Crystal record: Sr2Cu3S2O3 (Imm2)

Sr2Cu3S2O3 was modelled from Sr2Cu3O5 (Immm) by replacing 40% of the O by S in an ordered pattern.

The geometry is from r2SCAN (VASP, 520 eV cutoff) under symmetry constraints. Values from PBEsol (VASP) and the machine-learned potential MACE-MPA-0 follow a separate relaxation.

Computing times, on virtual CPUs of a shared Intel Xeon server
Method | k-points | One run
r2SCAN (VASP) | 8×8×8 | not given
PBEsol (VASP) | 8×8×8 | not given
v2-sregTM (VASP) | 8×8×8 | not given
MACE-MPA-0 | n/a | under 1 s on 1 CPU
PBEsol+DMFT (w2dynamics) | 10×10×10 | 20 min on 16 CPUs
One run is the wall time to compute the 10-atom cell from scratch, at fixed geometry with those k-points, plus any analysis of its bands, orbitals and charges, which differs between methods. DMFT's k-points and times are for primitive cells, which can have fewer atoms, and one run covers its bands and all the iterations of its loop.

A machine-learned potential finds that this structure, once disturbed, distorts and gains at least 73 meV per atom. The formation energy's elemental references include the S8 molecule. The density of states is a broadened average over interpolated bands, and can be 20% or more from the value at the Fermi level itself.

The crystal is orthorhombic (Imm2). Its primitive cell in extended XYZ format, in Å:
10
Lattice="-3.7445 0 0 0 4.3419 0 1.8723 -2.171 -9.611" pbc="T T T"
S -1.872 0 -9.506
S 0 2.171 -4.482
O -1.872 2.171 -7.64
O 0 0 -1.972
O -1.872 0 -5.463
Cu -1.872 2.171 -9.599
Cu -1.872 2.171 -5.691
Cu 0 0 -3.985
Sr -1.872 2.171 -2.081
Sr 0 0 -7.247

Property | r2SCAN | PBEsol | MACE-MPA-0
Formation energy (eV/atom) | −1.269 | −1.155 | −1.172
Volume per atom (Å³) | 15.63 | 15.27 | 16.06
Density of states within 0.4 eV of E_F (states/eV per atom) | 0.45 | 0.49 | n/a

It has no band gap in r2SCAN, and the states at the Fermi level are mainly Cu d and O p. The hybrid HSE06 in the program VASP has no result, as it failed a test of convergence. Dynamical mean-field theory (PBEsol+DMFT in w2dynamics; U = 9.4 eV and J = 0.98 eV on Cu d; a static U of 8 eV on O p and 3 eV on S p) describes the paramagnet at 600 K. Such results depend on U and J, and some true Mott insulators stay metals. The paramagnet is a Fermi liquid. It has a mass enhancement of 1.0 and no large unscreened d moment.

At 0 K, MACE-MPA-0 finds it unstable, with imaginary vibration at the zone centre (down to 127i cm⁻¹).